Relaxed structures: MnB2

In MnB2, every Mn atom was replaced by V or Fe. Each began in the structure of MnB2, and the atoms and the lattice relaxed within its symmetry.

MnB2 (P6/mmm), spin-polarized, relaxed in WC (GPAW):
{"group": "P6/mmm", "cell": {"a": 2.988, "c": 2.911}, "sites": [["B", "2d", "1/3", "2/3", 0.5], ["Mn", "1a", 0, 0, 0]]}

MnB2 (P6/mmm), spin-polarized, relaxed in SOGGA11 (VASP):
{"group": "P6/mmm", "cell": {"a": 3.007, "c": 3.132}, "sites": [["B", "2d", "1/3", "2/3", 0.5], ["Mn", "1a", 0, 0, 0]]}

VB2 (P6/mmm), relaxed in PBEsol (VASP):
{"group": "P6/mmm", "cell": {"a": 2.983, "c": 2.988}, "sites": [["B", "2d", "1/3", "2/3", 0.5], ["V", "1a", 0, 0, 0]]}

VB2 (P6/mmm), relaxed in WC (GPAW):
{"group": "P6/mmm", "cell": {"a": 2.986, "c": 3.007}, "sites": [["B", "2d", "1/3", "2/3", 0.5], ["V", "1a", 0, 0, 0]]}

VB2 (P6/mmm), relaxed in SOGGA11 (VASP):
{"group": "P6/mmm", "cell": {"a": 3.012, "c": 3.141}, "sites": [["B", "2d", "1/3", "2/3", 0.5], ["V", "1a", 0, 0, 0]]}

FeB2 (P6/mmm), spin-polarized, unstable to distortion according to a learned potential, relaxed in WC (GPAW):
{"group": "P6/mmm", "cell": {"a": 3.02, "c": 2.717}, "sites": [["B", "2d", "1/3", "2/3", 0.5], ["Fe", "1a", 0, 0, 0]]}

FeB2 (P6/mmm), spin-polarized, unstable to distortion according to a learned potential, relaxed in SOGGA11 (VASP) (doubtful):
{"group": "P6/mmm", "cell": {"a": 2.993, "c": 3.191}, "sites": [["B", "2d", "1/3", "2/3", 0.5], ["Fe", "1a", 0, 0, 0]]}

VB2 (P6/mmm), held on the lattice of MnB2, relaxed in PBEsol (VASP):
{"group": "P6/mmm", "cell": {"a": 2.987, "c": 2.881}, "sites": [["B", "2d", "1/3", "2/3", 0.5], ["V", "1a", 0, 0, 0]]}

VB2 (P6/mmm), held on the lattice of MnB2, relaxed in WC (GPAW):
{"group": "P6/mmm", "cell": {"a": 2.988, "c": 2.911}, "sites": [["B", "2d", "1/3", "2/3", 0.5], ["V", "1a", 0, 0, 0]]}

VB2 (P6/mmm), held on the lattice of MnB2, relaxed in SOGGA11 (VASP) (doubtful: it relaxed to a cell whose proportions differ from the given one's by over 8%):
{"group": "P6/mmm", "cell": {"a": 3.007, "c": 3.132}, "sites": [["B", "2d", "1/3", "2/3", 0.5], ["V", "1a", 0, 0, 0]]}
